CuGeSiP3 (Cc)

This crystal was derived from CuGeSiP3 (Cm) by rearranging the Cu and Ge atoms into a pattern of space group Cc.

Structure relaxed by r2SCAN in the program VASP. Also run on that structure: the hybrid HSE06 (VASP). Relaxed separately: PBEsol (GPAW).

Computing times, on virtual CPUs of a shared AMD EPYC server
Method | k-points | One run
r2SCAN (VASP) | 6×6×5 | not given
r2SCAN (GPAW) | 6×6×5 | 8.6 min on 8 CPUs
PBEsol (GPAW) | 6×6×5 | 3.5 min on 8 CPUs
HSE06 (VASP) | 6×6×6 | not given
One run is the wall time to compute the 12-atom cell from scratch, at fixed geometry with those k-points, plus any analysis of its bands, orbitals and charges, which differs between methods. HSE06 (VASP) takes its exact exchange from every second k-point along each axis.

The formation energy's elemental references include orthorhombic P.

{"space_group": "Cc (No. 9)", "abc_angstrom": [6.465, 11.196, 6.475], "angles": [90, 109.39, 90], "sites": [["Si", "4a", 0.4001, 0.2522, 0.007], ["P", "4a", 0.2776, 0.7481, 0.1298], ["P", "4a", 0.2719, 0.0861, 0.1217], ["P", "4a", 0.2968, 0.4174, 0.1337], ["Cu", "4a", 0.4039, 0.5858, 0.0019], ["Ge", "4a", 0.422, 0.0833, 0.5064]]}

Si has 4 P at 2.21 to 2.30 Å; Cu has 4 P at 2.24 to 2.27 Å; Ge has 4 P at 2.29 to 2.36 Å.

Property | Method and value
Band gap (eV) | r2SCAN gives 0.43, HSE06 gives 0.92, PBEsol gives 0.19
Formation energy (eV/atom) | r2SCAN gives −0.205, PBEsol gives −0.171
Volume per atom (Å³) | r2SCAN gives 18.42, PBEsol gives 18.44
Harmonic-mean electron mass (m_e) | r2SCAN gives 0.298

In r2SCAN the gap is nearly direct in this ordered cell; the valence edge is mainly P p and Cu d.

At 0 K, the machine-learned potential PET-MAD-S 1.6 finds no imaginary vibration at the zone centre.